Computed properties of Gd3NiAl3Ge2 (P-62m)

This crystal was derived from Y3NiAl3Ge2 (P-62m) by replacing Y by Gd.

We optimised the atoms and lattice with plane-wave PBEsol in VASP, keeping the symmetry. We then ran r2SCAN (VASP) on the result. For comparison we relaxed it with the machine-learned potential MACE-MPA-0.

Computing times, on virtual CPUs of a shared Intel Xeon server
Method | k-points | One run
PBEsol (VASP) | 6×6×8 | not given
r2SCAN (VASP) | 6×6×8 | not given
MACE-MPA-0 | n/a | under 1 s on 1 CPU
PBEsol+DMFT (w2dynamics) | 8×6×6 | 7.4 min on 8 CPUs
One run is the wall time to compute the 9-atom cell from scratch, at fixed geometry with those k-points, plus any analysis of its bands, orbitals and charges, which differs between methods. DMFT's k-points and times are for primitive cells, which can have fewer atoms, and one run covers its bands and all the iterations of its loop.

Optical values are for the mean permittivity over polarisations, from direct transitions, broadened by 0.1 eV or more, and lack excitons, local fields and phonons. They have a k-mesh of their own (8×8×12), which can leave them a few per cent off. Free electrons have Gaussian fillings of 0.2 eV here, and an assumed damping of 0.1 eV. In tests on known metals, the reflectance of orange or red light was typically 5 points off, but up to 30 in coloured ones such as copper and gold. Where d or f shells are partly filled, semilocal DFT can put their empty levels several eV too low, or make an insulator a metal, and the spectrum is then far off. In tests on known crystals, the index and extinction at 193 nm were typically 0.1 off, and at times 0.6. PBEsol: Without U the 4f levels lie too near the Fermi level. r2SCAN: Without U the 4f levels lie too near the Fermi level. The spins were started parallel, and another order may lie lower.

The crystal is hexagonal (P-62m). Its primitive cell in fractional coordinates:
a, b, c = 6.916, 6.916, 4.162 Å; α, β, γ = 90°, 90°, 120°
Al 0.7721 0 0.5
Al 0.2279 0.2279 0.5
Al 0 0.7721 0.5
Ni 0 0 0
Ge 0.3333 0.6667 0.5
Ge 0.6667 0.3333 0.5
Gd 0.4041 0 0
Gd 0.5959 0.5959 0
Gd 0 0.4041 0

Property | Method and value
Formation energy (eV/atom) | PBEsol gives −0.775, MACE-MPA-0 gives −0.743
Spin moment per atom (μB) | PBEsol gives 2.36, r2SCAN gives 2.49
Volume per atom (Å³) | PBEsol gives 19.15, MACE-MPA-0 gives 19.94
Reflectance at 589 nm (%) | PBEsol gives 52.4, r2SCAN gives 50.9
Refractive index at 589 nm | PBEsol gives 3.74, r2SCAN gives 3.94
Extinction coefficient at 193 nm | PBEsol gives 2.23, r2SCAN gives 2.21
Bulk modulus (GPa) | MACE-MPA-0 gives 80

It has no band gap in PBEsol. r2SCAN-L in the program VASP has no result, as it failed a test of convergence. Dynamical mean-field theory (PBEsol+DMFT in w2dynamics; U = 8.5 eV and J = 0.93 eV on Ni d; no 4f states) describes the paramagnet at 600 K. Such results depend on U and J. The paramagnet is a Fermi liquid. It has a mass enhancement of 1.1 and no large unscreened d moment.

At 0 K, MACE-MPA-0 finds no imaginary vibration in a supercell of 72 atoms.